Monoclinic GaBAl6N8 from first principles

GaBAl6N8 was built from GaAl3N4 (Cm; itself made from AlN by substitution) by replacing 50% of the Ga by B in an ordered pattern.

Structure relaxed by PBE in the program VASP. Also run on that structure: r2SCAN (GPAW). Relaxed separately: the machine-learned potential PET-OMAD-S.

Computing times, on virtual CPUs of a shared server
Method | k-points | One run
PBE (VASP) | 9×9×9 | not given
r2SCAN (GPAW) | 9×9×9 | 1.8 h on 8 CPUs
PET-OMAD-S | n/a | under 1 s on 1 CPU
One run is the wall time to compute the 16-atom cell from scratch, at fixed geometry with those k-points, plus any analysis of its bands, orbitals and charges, which differs between methods.

A machine-learned potential finds that this structure, once disturbed, distorts and gains at least 23 meV per atom.

The crystal is monoclinic, Cm (No. 8), with a = 11.207 Å, b = 3.077 Å, c = 10.667 Å, β = 117.9°. Its sites are N 2a (0.9536, 0, 0.3255), 2a (0.1900, 0, 0.2597), 2a (0.4376, 0, 0.5282), 2a (0.6700, 0, 0.5038), 2a (0.9389, 0, 0.7998), 2a (0.1953, 0, 0.7647), 2a (0.4405, 0, 0.0573), 2a (0.6920, 0, 0.0159); Al 2a (0.7581, 0, 0.2164), 2a (0.2383, 0, 0.4504), 2a (0.7483, 0, 0.7056), 2a (0.5004, 0, 0.9180), 2a (0.2505, 0, 0.9606), 2a (0.0012, 0, 0.1732); B 2a (0.5051, 0, 0.4253); Ga 2a (0.0002, 0, 0.6555).

At 0 K, PET-OMAD-S finds it unstable, with imaginary vibration at the zone centre (down to 177i cm⁻¹).

Method | Band gap (eV) | Formation energy (eV/atom) | Volume per atom (Å³) | Harmonic-mean electron mass (m_e)
PBE | 3.67 | −1.147 | 10.16 | 0.310
PET-OMAD-S | n/a | −1.250 | 9.97 | n/a
r2SCAN | 4.29 | n/a | n/a | n/a

In PBE the gap is direct; the valence edge is mainly N p; the conduction edge is mainly N s.